Crystal record: CsCN (R3m)

CsCN was built from KCN (Cm) by replacing K by Cs.

VASP relaxed the cell in HSE06, with PBE PAW potentials (C, N, Cs_sv), a 520 eV cutoff, Gaussian smearing of 0.02 eV, 25% exact exchange screened at 0.2 1/Å, and energies, forces and stresses corrected to twice the k-points along each axis by r2SCAN's change. That geometry also served for RPA@r2SCAN (VASP). A copy was also relaxed with r2SCAN (VASP).

Computing times, on virtual CPUs of a shared Intel Xeon server
Method | k-points | One run
HSE06 (VASP) | 4×4×4 | not given
r2SCAN (VASP) | 7×7×7 | not given
SCAN (GPAW) | 7×7×7 | 4.2 min on 2 CPUs
HSE12 (VASP) | 4×4×4 | not given
RPA@r2SCAN (VASP) | n/a | not given
HSE06+BSE (VASP) | 8×8×8 | not given
One run is the wall time to compute the 3-atom cell from scratch, at fixed geometry with those k-points, plus any analysis of its bands, orbitals and charges, which differs between methods. Semilocal runs correct the energies, forces and stresses of HSE06 (VASP) for a coarse k-mesh, and a single run's time leaves them out. The time of a method with +BSE in its name includes its semilocal bands and screening, but not the run whose gap it borrows. The RPA's time for a cell covers about twenty starts of its program, on the primitive cell and several k-meshes, which count as one run.

The formation energy's elemental references include diamond-cubic C. The RPA's numerical error is about 5 meV per atom in a crystal with a clear gap and 15 in one without, or at times three times that, so it doesn't resolve smaller differences. The HSE06 k-mesh is coarse, which can put its gap about 0.05 eV off.

data_CsCN
_symmetry_space_group_name_H-M 'R3m'
_symmetry_Int_Tables_number 160
_cell_length_a 5.87
_cell_length_b 5.87
_cell_length_c 7.895
_cell_angle_alpha 90
_cell_angle_beta 90
_cell_angle_gamma 120
loop_
_atom_site_label
_atom_site_fract_x
_atom_site_fract_y
_atom_site_fract_z
C1 0 0 0.5523
N1 0 0 0.4039
Cs1 0 0 0.9914

Property | Method and value
Band gap (eV) | HSE06 gives 6.26, r2SCAN gives 5.13
Formation energy (eV/atom) | HSE06 gives −0.296, r2SCAN gives −0.437, RPA@r2SCAN gives −0.449
Volume per atom (Å³) | HSE06 gives 26.17, r2SCAN gives 25.37
Harmonic-mean electron mass (m_e) | HSE06 gives 0.688, r2SCAN gives 0.709

In HSE06 the gap is indirect; the valence edge is mainly C p and N p; the conduction edge is mainly Cs d and C p. LDA in the program VASP disagrees on the volume per atom, giving 22.33 Å³. BEEF-vdW in the program VASP disagrees on the volume per atom, giving 28.06 Å³. Excitons were added by the Bethe-Salpeter equation (HSE06+BSE, in VASP), on PBEsol bands moved rigidly to the gap of HSE06. In tests, such excitons' binding energies lay up to 35% above those of published calculations. The ions are held still. In a polar crystal their screening weakens the real binding, at times severalfold if it is well under 1 eV. The equation's k-mesh and limited bands can put its refractive index 5% off, or 10% near the absorption edge. HSE06's gap is often 1 to 3 eV too narrow in a wide-gap crystal, and about 1 eV in a thin film, which puts the excitons too low by as much, and an index up to 15% too high. In HSE06+BSE, the lowest direct exciton's binding energy is 2.49 eV, the lowest bright exciton's energy is 4.67 eV and the mean refractive index at 589 nm is 1.67. The binding energy counts from the smallest direct gap, and that exciton is bright.

At 0 K, the machine-learned potential PET-OMat-S finds no imaginary vibration in a supercell of 24 atoms.